Relaxed structures: La4Se3O4

In La4Se3O4, every La atom was replaced by Sc, Y or Lu. Each began in the structure of La4Se3O4, and the atoms and the lattice relaxed within its symmetry.

La4Se3O4 (Amm2), relaxed in HSE06 (our DFT code):
{"group": "Amm2", "cell": {"a": 8.54, "b": 4.093, "c": 13.246}, "sites": [["La", "2a", 0, 0, 0.0018], ["La", "2b", 0.5, 0, 0.0179], ["La", "4c", 0.2371, 0, 0.6848], ["O", "2a", 0, 0, 0.5884], ["O", "2b", 0.5, 0, 0.6142], ["O", "4c", 0.2441, 0, 0.0901], ["Se", "2a", 0, 0, 0.3138], ["Se", "4c", 0.3551, 0, 0.3564]]}

La4Se3O4 (Amm2), relaxed in LDA (Quantum ESPRESSO):
{"group": "Amm2", "cell": {"a": 8.343, "b": 4.049, "c": 12.994}, "sites": [["La", "2a", 0, 0, 0.0001], ["La", "2b", 0.5, 0, 0.0144], ["La", "4c", 0.2386, 0, 0.6859], ["O", "2a", 0, 0, 0.5883], ["O", "2b", 0.5, 0, 0.6132], ["O", "4c", 0.2443, 0, 0.0907], ["Se", "2a", 0, 0, 0.3147], ["Se", "4c", 0.3464, 0, 0.3575]]}

La4Se3O4 (Amm2), relaxed in r2SCAN+D3(BJ)-ATM (our DFT code):
{"group": "Amm2", "cell": {"a": 8.52, "b": 4.101, "c": 13.194}, "sites": [["La", "2a", 0, 0, 0.0007], ["La", "2b", 0.5, 0, 0.0169], ["La", "4c", 0.2376, 0, 0.6854], ["O", "2a", 0, 0, 0.5878], ["O", "2b", 0.5, 0, 0.6149], ["O", "4c", 0.2442, 0, 0.0901], ["Se", "2a", 0, 0, 0.3134], ["Se", "4c", 0.3522, 0, 0.3571]]}

La4Se3O4 (Amm2), relaxed in OFR2 (VASP):
{"group": "Amm2", "cell": {"a": 8.449, "b": 4.073, "c": 13.087}, "sites": [["La", "2a", 0, 0, 0.0005], ["La", "2b", 0.5, 0, 0.0159], ["La", "4c", 0.238, 0, 0.6856], ["O", "2a", 0, 0, 0.5881], ["O", "2b", 0.5, 0, 0.6144], ["O", "4c", 0.2443, 0, 0.0902], ["Se", "2a", 0, 0, 0.314], ["Se", "4c", 0.3494, 0, 0.3573]]}

La4Se3O4 (Amm2), relaxed in PBEsol0 (our DFT code):
{"group": "Amm2", "cell": {"a": 8.463, "b": 4.061, "c": 13.094}, "sites": [["La", "2a", 0, 0, 0.0006], ["La", "2b", 0.5, 0, 0.0182], ["La", "4c", 0.2364, 0, 0.6854], ["O", "2a", 0, 0, 0.5874], ["O", "2b", 0.5, 0, 0.6152], ["O", "4c", 0.2437, 0, 0.0901], ["Se", "2a", 0, 0, 0.3113], ["Se", "4c", 0.3554, 0, 0.3575]]}

Sc4Se3O4 (Amm2), unstable to distortion according to a learned potential, relaxed in PBEsol (our DFT code):
{"group": "Amm2", "cell": {"a": 7.967, "b": 3.563, "c": 11.594}, "sites": [["O", "2a", 0, 0, 0.602], ["O", "2b", 0.5, 0, 0.6139], ["O", "4c", 0.2469, 0, 0.0832], ["Sc", "2a", 0, 0, 0.0153], ["Sc", "2b", 0.5, 0, 0.0185], ["Sc", "4c", 0.2447, 0, 0.6755], ["Se", "2a", 0, 0, 0.3307], ["Se", "4c", 0.3425, 0, 0.3504]]}

Sc4Se3O4 (Amm2), unstable to distortion according to a learned potential, relaxed in r2SCAN (our DFT code):
{"group": "Amm2", "cell": {"a": 8.031, "b": 3.586, "c": 11.708}, "sites": [["O", "2a", 0, 0, 0.6043], ["O", "2b", 0.5, 0, 0.612], ["O", "4c", 0.2473, 0, 0.083], ["Sc", "2a", 0, 0, 0.0168], ["Sc", "2b", 0.5, 0, 0.0177], ["Sc", "4c", 0.2457, 0, 0.6749], ["Se", "2a", 0, 0, 0.3342], ["Se", "4c", 0.3431, 0, 0.349]]}

Sc4Se3O4 (Amm2), unstable to distortion according to a learned potential, relaxed in r2SCAN+D3(BJ)-ATM (our DFT code):
{"group": "Amm2", "cell": {"a": 8.005, "b": 3.576, "c": 11.645}, "sites": [["O", "2a", 0, 0, 0.6033], ["O", "2b", 0.5, 0, 0.6132], ["O", "4c", 0.2471, 0, 0.0829], ["Sc", "2a", 0, 0, 0.0158], ["Sc", "2b", 0.5, 0, 0.0181], ["Sc", "4c", 0.245, 0, 0.6755], ["Se", "2a", 0, 0, 0.3324], ["Se", "4c", 0.3435, 0, 0.3496]]}

Sc4Se3O4 (Amm2), unstable to distortion according to a learned potential, relaxed in OFR2 (VASP):
{"group": "Amm2", "cell": {"a": 7.997, "b": 3.569, "c": 11.618}, "sites": [["O", "2a", 0, 0, 0.6036], ["O", "2b", 0.5, 0, 0.6133], ["O", "4c", 0.2471, 0, 0.0827], ["Sc", "2a", 0, 0, 0.0155], ["Sc", "2b", 0.5, 0, 0.0174], ["Sc", "4c", 0.2452, 0, 0.6758], ["Se", "2a", 0, 0, 0.3323], ["Se", "4c", 0.3427, 0, 0.3498]]}

Sc4Se3O4 (Amm2), unstable to distortion according to a learned potential, relaxed in PBEsol0 (our DFT code):
{"group": "Amm2", "cell": {"a": 7.963, "b": 3.545, "c": 11.526}, "sites": [["O", "2a", 0, 0, 0.5965], ["O", "2b", 0.5, 0, 0.6182], ["O", "4c", 0.2458, 0, 0.0839], ["Sc", "2a", 0, 0, 0.0114], ["Sc", "2b", 0.5, 0, 0.0245], ["Sc", "4c", 0.2394, 0, 0.6769], ["Se", "2a", 0, 0, 0.3216], ["Se", "4c", 0.3505, 0, 0.3525]]}

Y4Se3O4 (Amm2), relaxed in PBEsol (our DFT code):
{"group": "Amm2", "cell": {"a": 8.199, "b": 3.82, "c": 12.314}, "sites": [["O", "2a", 0, 0, 0.5932], ["O", "2b", 0.5, 0, 0.6156], ["O", "4c", 0.2456, 0, 0.0871], ["Se", "2a", 0, 0, 0.3198], ["Se", "4c", 0.3456, 0, 0.3547], ["Y", "2a", 0, 0, 0.0061], ["Y", "2b", 0.5, 0, 0.0181], ["Y", "4c", 0.24, 0, 0.6812]]}

Y4Se3O4 (Amm2), relaxed in r2SCAN (our DFT code):
{"group": "Amm2", "cell": {"a": 8.29, "b": 3.848, "c": 12.429}, "sites": [["O", "2a", 0, 0, 0.5933], ["O", "2b", 0.5, 0, 0.6159], ["O", "4c", 0.2456, 0, 0.0869], ["Se", "2a", 0, 0, 0.3199], ["Se", "4c", 0.3489, 0, 0.3542], ["Y", "2a", 0, 0, 0.0065], ["Y", "2b", 0.5, 0, 0.0193], ["Y", "4c", 0.2396, 0, 0.6809]]}

Y4Se3O4 (Amm2), relaxed in LDA (Quantum ESPRESSO):
{"group": "Amm2", "cell": {"a": 8.128, "b": 3.789, "c": 12.182}, "sites": [["O", "2a", 0, 0, 0.5929], ["O", "2b", 0.5, 0, 0.6161], ["O", "4c", 0.2455, 0, 0.087], ["Se", "2a", 0, 0, 0.3189], ["Se", "4c", 0.3451, 0, 0.3552], ["Y", "2a", 0, 0, 0.0054], ["Y", "2b", 0.5, 0, 0.0178], ["Y", "4c", 0.2398, 0, 0.6816]]}

Y4Se3O4 (Amm2), relaxed in r2SCAN+D3(BJ)-ATM (our DFT code):
{"group": "Amm2", "cell": {"a": 8.264, "b": 3.838, "c": 12.373}, "sites": [["O", "2a", 0, 0, 0.593], ["O", "2b", 0.5, 0, 0.6164], ["O", "4c", 0.2455, 0, 0.0868], ["Se", "2a", 0, 0, 0.3192], ["Se", "4c", 0.3487, 0, 0.3545], ["Y", "2a", 0, 0, 0.0059], ["Y", "2b", 0.5, 0, 0.0192], ["Y", "4c", 0.2393, 0, 0.6812]]}

Y4Se3O4 (Amm2), relaxed in OFR2 (VASP):
{"group": "Amm2", "cell": {"a": 8.227, "b": 3.82, "c": 12.309}, "sites": [["O", "2a", 0, 0, 0.5934], ["O", "2b", 0.5, 0, 0.6162], ["O", "4c", 0.2456, 0, 0.0867], ["Se", "2a", 0, 0, 0.3196], ["Se", "4c", 0.3469, 0, 0.3545], ["Y", "2a", 0, 0, 0.0059], ["Y", "2b", 0.5, 0, 0.0184], ["Y", "4c", 0.2397, 0, 0.6814]]}

Y4Se3O4 (Amm2), relaxed in PBEsol0 (our DFT code):
{"group": "Amm2", "cell": {"a": 8.211, "b": 3.804, "c": 12.276}, "sites": [["O", "2a", 0, 0, 0.591], ["O", "2b", 0.5, 0, 0.6182], ["O", "4c", 0.2449, 0, 0.087], ["Se", "2a", 0, 0, 0.3149], ["Se", "4c", 0.3526, 0, 0.3558], ["Y", "2a", 0, 0, 0.0047], ["Y", "2b", 0.5, 0, 0.0217], ["Y", "4c", 0.2372, 0, 0.6814]]}

Lu4Se3O4 (Amm2), unstable to distortion according to a learned potential, relaxed in PBEsol (our DFT code):
{"group": "Amm2", "cell": {"a": 8.134, "b": 3.731, "c": 12.077}, "sites": [["Lu", "2a", 0, 0, 0.0079], ["Lu", "2b", 0.5, 0, 0.0173], ["Lu", "4c", 0.2416, 0, 0.6805], ["O", "2a", 0, 0, 0.5968], ["O", "2b", 0.5, 0, 0.6156], ["O", "4c", 0.2462, 0, 0.0852], ["Se", "2a", 0, 0, 0.3234], ["Se", "4c", 0.3447, 0, 0.3532]]}

Lu4Se3O4 (Amm2), unstable to distortion according to a learned potential, relaxed in r2SCAN (our DFT code):
{"group": "Amm2", "cell": {"a": 8.203, "b": 3.752, "c": 12.168}, "sites": [["Lu", "2a", 0, 0, 0.0086], ["Lu", "2b", 0.5, 0, 0.0181], ["Lu", "4c", 0.2415, 0, 0.6801], ["O", "2a", 0, 0, 0.5974], ["O", "2b", 0.5, 0, 0.6153], ["O", "4c", 0.2463, 0, 0.0851], ["Se", "2a", 0, 0, 0.3243], ["Se", "4c", 0.3471, 0, 0.3524]]}

Lu4Se3O4 (Amm2), unstable to distortion according to a learned potential, relaxed in r2SCAN+D3(BJ)-ATM (our DFT code):
{"group": "Amm2", "cell": {"a": 8.18, "b": 3.741, "c": 12.113}, "sites": [["Lu", "2a", 0, 0, 0.0079], ["Lu", "2b", 0.5, 0, 0.0182], ["Lu", "4c", 0.2411, 0, 0.6805], ["O", "2a", 0, 0, 0.5969], ["O", "2b", 0.5, 0, 0.616], ["O", "4c", 0.2462, 0, 0.085], ["Se", "2a", 0, 0, 0.3233], ["Se", "4c", 0.3471, 0, 0.3528]]}

Lu4Se3O4 (Amm2), unstable to distortion according to a learned potential, relaxed in OFR2 (VASP):
{"group": "Amm2", "cell": {"a": 8.157, "b": 3.728, "c": 12.065}, "sites": [["Lu", "2a", 0, 0, 0.0076], ["Lu", "2b", 0.5, 0, 0.0172], ["Lu", "4c", 0.2414, 0, 0.681], ["O", "2a", 0, 0, 0.5974], ["O", "2b", 0.5, 0, 0.6161], ["O", "4c", 0.2462, 0, 0.0847], ["Se", "2a", 0, 0, 0.3233], ["Se", "4c", 0.3458, 0, 0.3529]]}

Lu4Se3O4 (Amm2), unstable to distortion according to a learned potential, relaxed in PBEsol0 (our DFT code):
{"group": "Amm2", "cell": {"a": 8.147, "b": 3.724, "c": 12.058}, "sites": [["Lu", "2a", 0, 0, 0.0057], ["Lu", "2b", 0.5, 0, 0.0217], ["Lu", "4c", 0.2379, 0, 0.6809], ["O", "2a", 0, 0, 0.5934], ["O", "2b", 0.5, 0, 0.6187], ["O", "4c", 0.2453, 0, 0.0855], ["Se", "2a", 0, 0, 0.3171], ["Se", "4c", 0.352, 0, 0.3547]]}

Y4Se3O4 (Amm2), held on the lattice of La4Se3O4, relaxed in HSE06 (our DFT code):
{"group": "Amm2", "cell": {"a": 8.541, "b": 4.093, "c": 13.246}, "sites": [["O", "2a", 0, 0, 0.6005], ["O", "2b", 0.5, 0, 0.6043], ["O", "4c", 0.2482, 0, 0.0889], ["Se", "2a", 0, 0, 0.3388], ["Se", "4c", 0.35, 0, 0.3466], ["Y", "2a", 0, 0, 0.0176], ["Y", "2b", 0.5, 0, 0.0195], ["Y", "4c", 0.2456, 0, 0.6736]]}

Y4Se3O4 (Amm2), held on the lattice of La4Se3O4, relaxed in PBEsol (our DFT code):
{"group": "Amm2", "cell": {"a": 8.41, "b": 4.075, "c": 13.109}, "sites": [["O", "2a", 0, 0, 0.6001], ["O", "2b", 0.5, 0, 0.6033], ["O", "4c", 0.2488, 0, 0.0892], ["Se", "2a", 0, 0, 0.3388], ["Se", "4c", 0.3401, 0, 0.348], ["Y", "2a", 0, 0, 0.018], ["Y", "2b", 0.5, 0, 0.0158], ["Y", "4c", 0.2482, 0, 0.6741]]}

Y4Se3O4 (Amm2), held on the lattice of La4Se3O4, relaxed in r2SCAN (our DFT code):
{"group": "Amm2", "cell": {"a": 8.552, "b": 4.11, "c": 13.253}, "sites": [["O", "2a", 0, 0, 0.6018], ["O", "2b", 0.5, 0, 0.6032], ["O", "4c", 0.2489, 0, 0.0886], ["Se", "2a", 0, 0, 0.3411], ["Se", "4c", 0.3444, 0, 0.3466], ["Y", "2a", 0, 0, 0.0188], ["Y", "2b", 0.5, 0, 0.0168], ["Y", "4c", 0.248, 0, 0.6734]]}

Y4Se3O4 (Amm2), held on the lattice of La4Se3O4, relaxed in r2SCAN+D3(BJ)-ATM (our DFT code):
{"group": "Amm2", "cell": {"a": 8.52, "b": 4.1, "c": 13.193}, "sites": [["O", "2a", 0, 0, 0.6005], ["O", "2b", 0.5, 0, 0.6042], ["O", "4c", 0.2485, 0, 0.0888], ["Se", "2a", 0, 0, 0.3384], ["Se", "4c", 0.3451, 0, 0.3474], ["Y", "2a", 0, 0, 0.0178], ["Y", "2b", 0.5, 0, 0.0173], ["Y", "4c", 0.2471, 0, 0.6741]]}

Y4Se3O4 (Amm2), held on the lattice of La4Se3O4, relaxed in OFR2 (VASP):
{"group": "Amm2", "cell": {"a": 8.448, "b": 4.073, "c": 13.087}, "sites": [["O", "2a", 0, 0, 0.6011], ["O", "2b", 0.5, 0, 0.6036], ["O", "4c", 0.2489, 0, 0.0887], ["Se", "2a", 0, 0, 0.3394], ["Se", "4c", 0.3416, 0, 0.3475], ["Y", "2a", 0, 0, 0.0179], ["Y", "2b", 0.5, 0, 0.0156], ["Y", "4c", 0.2482, 0, 0.6744]]}

Y4Se3O4 (Amm2), held on the lattice of La4Se3O4, relaxed in PBEsol0 (our DFT code):
{"group": "Amm2", "cell": {"a": 8.463, "b": 4.06, "c": 13.094}, "sites": [["O", "2a", 0, 0, 0.5925], ["O", "2b", 0.5, 0, 0.6098], ["O", "4c", 0.2459, 0, 0.0904], ["Se", "2a", 0, 0, 0.3202], ["Se", "4c", 0.3551, 0, 0.3519], ["Y", "2a", 0, 0, 0.0151], ["Y", "2b", 0.5, 0, 0.0247], ["Y", "4c", 0.2396, 0, 0.676]]}
